Nb3Cu (Pm-3m)

Nb3Cu was modelled from Zr3Cu (Pm-3m) by replacing Zr by Nb.

We optimised the atoms and lattice with plane-wave r2SCAN in VASP, keeping the symmetry. For comparison we relaxed it with PBEsol (VASP) and the machine-learned potential PET-OMat-S.

Computing times, on virtual CPUs of a shared server
Method | k-points | One run
r2SCAN (VASP) | 9×9×9 | not given
r2SCAN (GPAW) | 9×9×9 | 70 s on 2 CPUs
PBEsol (VASP) | 9×9×9 | not given
MS2 (GPAW) | 9×9×9 | 64 s on 2 CPUs
PET-OMat-S | n/a | under 1 s on 1 CPU
One run is the wall time to compute the 4-atom cell from scratch, at fixed geometry with those k-points, plus any analysis of its bands, orbitals and charges, which differs between methods.

A machine-learned potential finds that this structure, once disturbed, distorts and gains at least 52 meV per atom. The density of states is a broadened average over interpolated bands, and can be 20% or more from the value at the Fermi level itself. The Fermi velocity is from interpolated bands, which at times puts it 10 to 20% too low.

Method | Formation energy (eV/atom) | Volume per atom (Å³) | Density of states at E_F (states/eV per atom) | Mean Fermi velocity (10⁵ m/s)
r2SCAN | 0.151 | 16.50 | 1.23 | 3.8
PBEsol | 0.144 | 16.08 | 1.22 | 3.8
PET-OMat-S | 0.147 | 16.88 | n/a | n/a

It has no band gap in r2SCAN, and the states at the Fermi level are mainly Nb d.

At 0 K, PET-OMat-S finds it unstable against strain. In r2SCAN it is unstable against its elements.

Cubic, Pm-3m (No. 221), with a = 4.041 Å
Cu 1a (0, 0, 0)
Nb 3c (0, 1/2, 1/2)